Relaxed structures: AlSb

In a sheet of AlSb, one Sb atom in 18 was replaced by Si or Sn. All runs used one cell of 36 atoms, in which the atoms and the in-plane lattice relaxed.

A sheet of AlSb, relaxed in PBEsol (VASP):
36
Lattice="10.2429 0 0 -5.1215 8.8706 0 0 0 19.2698" pbc="T T F"
Sb 0 1.971 6.655
Sb 3.414 1.971 6.655
Sb 6.829 1.971 6.655
Sb -1.707 4.928 6.655
Sb 1.707 4.928 6.655
Sb 5.121 4.928 6.655
Sb -3.414 7.885 6.655
Sb 0 7.885 6.655
Sb 3.414 7.885 6.655
Al 0 0 8.68
Al 3.414 0 8.68
Al 6.829 0 8.68
Al -1.707 2.957 8.68
Al 1.707 2.957 8.68
Al 5.121 2.957 8.68
Al -3.414 5.914 8.68
Al 0 5.914 8.68
Al 3.414 5.914 8.68
Al 1.707 0.986 10.59
Al 5.121 0.986 10.59
Al 8.536 0.986 10.59
Al 0 3.943 10.59
Al 3.414 3.943 10.59
Al 6.829 3.943 10.59
Al -1.707 6.899 10.59
Al 1.707 6.899 10.59
Al 5.121 6.899 10.59
Sb 0 1.971 12.615
Sb 3.414 1.971 12.615
Sb 6.829 1.971 12.615
Sb -1.707 4.928 12.615
Sb 1.707 4.928 12.615
Sb 5.121 4.928 12.615
Sb -3.414 7.885 12.615
Sb 0 7.885 12.615
Sb 3.414 7.885 12.615

Si substituting for Sb in a sheet of AlSb, 1 in 18, relaxed in PBEsol (VASP):
36
Lattice="10.058 0 0 -5.029 8.7105 0 0 0 19.2698" pbc="T T F"
Sb 3.359 1.905 6.539
Sb 6.699 1.905 6.539
Sb -1.653 4.86 6.539
Sb 1.653 4.86 6.539
Sb -3.323 7.752 6.539
Sb 3.323 7.752 6.539
Sb 5.029 4.839 6.612
Sb 0 1.936 6.747
Sb 0 7.743 6.72
Al 5.029 2.853 8.648
Al -3.309 5.832 8.648
Al 3.309 5.832 8.648
Al 3.241 0.065 8.732
Al 6.817 0.065 8.732
Al 1.841 2.998 8.662
Al 8.217 2.998 8.662
Al 0 5.678 8.732
Al 5.029 8.521 8.662
Al 5.029 0.977 10.635
Al 1.491 1.075 10.561
Al 8.567 1.075 10.561
Al 0 3.657 10.561
Al 3.496 3.954 10.626
Al 6.562 3.954 10.626
Al 5.029 6.609 10.626
Al -1.684 6.77 10.635
Al 1.684 6.77 10.635
Si 0 1.936 12.554
Sb 3.239 1.957 12.643
Sb 6.819 1.957 12.643
Sb -1.638 4.73 12.643
Sb 1.638 4.73 12.643
Sb -3.428 7.83 12.643
Sb 3.428 7.83 12.643
Sb 0 7.743 12.67
Sb 5.029 4.839 12.873

Sn substituting for Sb in a sheet of AlSb, 1 in 18, relaxed in PBEsol (VASP):
36
Lattice="10.1089 0 0 -5.0544 8.7545 0 0 0 19.2698" pbc="T T F"
Sb 3.384 1.918 6.534
Sb 6.725 1.918 6.534
Sb -1.668 4.889 6.534
Sb 1.668 4.889 6.534
Sb -3.339 7.784 6.534
Sb 3.339 7.784 6.534
Sb 5.054 4.864 6.646
Sb 0 1.945 6.748
Sb 0 7.782 6.788
Al 5.054 2.833 8.645
Al -3.296 5.879 8.645
Al 3.296 5.879 8.645
Al 3.195 0.101 8.722
Al 6.913 0.101 8.722
Al 1.838 3.007 8.659
Al 8.271 3.007 8.659
Al 0 5.635 8.722
Al 5.054 8.578 8.659
Al 5.054 0.917 10.581
Al 1.465 1.099 10.581
Al 8.643 1.099 10.581
Al 0 3.638 10.581
Al 3.517 3.976 10.596
Al 6.591 3.976 10.596
Al 5.054 6.638 10.596
Al -1.637 6.837 10.581
Al 1.637 6.837 10.581
Sb 3.308 1.963 12.592
Sb 6.801 1.963 12.592
Sb -1.669 4.802 12.592
Sb 1.669 4.802 12.592
Sb -3.415 7.827 12.592
Sb 3.415 7.827 12.592
Sb 0 7.782 12.68
Sb 5.054 4.864 12.848
Sn 0 1.945 13.039
